Relaxed structures: BiSbSe2Te

Sheets with different numbers of (0001) layers were taken from layered BiSbSe2Te, stacked as in the bulk. Each sheet stands free in vacuum, and its atoms and in-plane lattice relaxed.

BiSbSe2Te (R3m), relaxed in optB88-vdW (CP2K):
{"group": "R3m", "cell": {"a": 4.284, "c": 29.566}, "sites": [["Bi", "3a", 0, 0, 0.5947], ["Sb", "3a", 0, 0, 0.4057], ["Se", "3a", 0, 0, 0.2084], ["Se", "3a", 0, 0, 0.7894], ["Te", "3a", 0, 0, 0.0019]]}

A sheet of BiSbSe2Te (R3m), 1 layer, relaxed in optB88-vdW (CP2K):
5
Lattice="4.2435 0 0 -2.1218 3.675 0 0 0 20.1986" pbc="T T F"
Se 0 2.45 6.418
Bi 2.122 1.225 7.995
Te 0 0 10.197
Sb 0 2.45 12.294
Se 2.122 1.225 13.796

A sheet of BiSbSe2Te (R3m), 2 layers, relaxed in optB88-vdW (CP2K):
10
Lattice="4.2627 0 0 -2.1313 3.6916 0 0 0 29.7853" pbc="T T F"
Se 0 2.461 6.272
Bi 2.131 1.231 7.836
Te 0 0 10.036
Sb 0 2.461 12.121
Se 2.131 1.231 13.626
Se 0 0 16.176
Bi 0 2.461 17.756
Te 2.131 1.231 19.945
Sb 0 0 22.041
Se 0 2.461 23.527

A sheet of BiSbSe2Te (R3m), 3 layers, relaxed in r2SCAN+D3(BJ) (VASP):
15
Lattice="4.1666 0 0 -2.0833 3.6084 0 0 0 39.372" pbc="T T F"
Se 0 2.406 6.191
Bi 2.083 1.203 7.732
Te 0 0 9.896
Sb 0 2.406 11.922
Se 2.083 1.203 13.386
Se 0 0 16.092
Bi 0 2.406 17.639
Te 2.083 1.203 19.795
Sb 0 0 21.822
Se 0 2.406 23.282
Se 2.083 1.203 25.992
Bi 0 0 27.542
Te 0 2.406 29.696
Sb 2.083 1.203 31.731
Se 0 0 33.185

A sheet of BiSbSe2Te (R3m), 3 layers, relaxed in optB88-vdW (CP2K):
15
Lattice="4.2692 0 0 -2.1346 3.6972 0 0 0 39.372" pbc="T T F"
Se 0 2.465 6.13
Bi 2.135 1.232 7.69
Te 0 0 9.889
Sb 0 2.465 11.971
Se 2.135 1.232 13.473
Se 0 0 16.018
Bi 0 2.465 17.591
Te 2.135 1.232 19.782
Sb 0 0 21.87
Se 0 2.465 23.366
Se 2.135 1.232 25.917
Bi 0 0 27.494
Te 0 2.465 29.68
Sb 2.135 1.232 31.774
Se 0 0 33.258
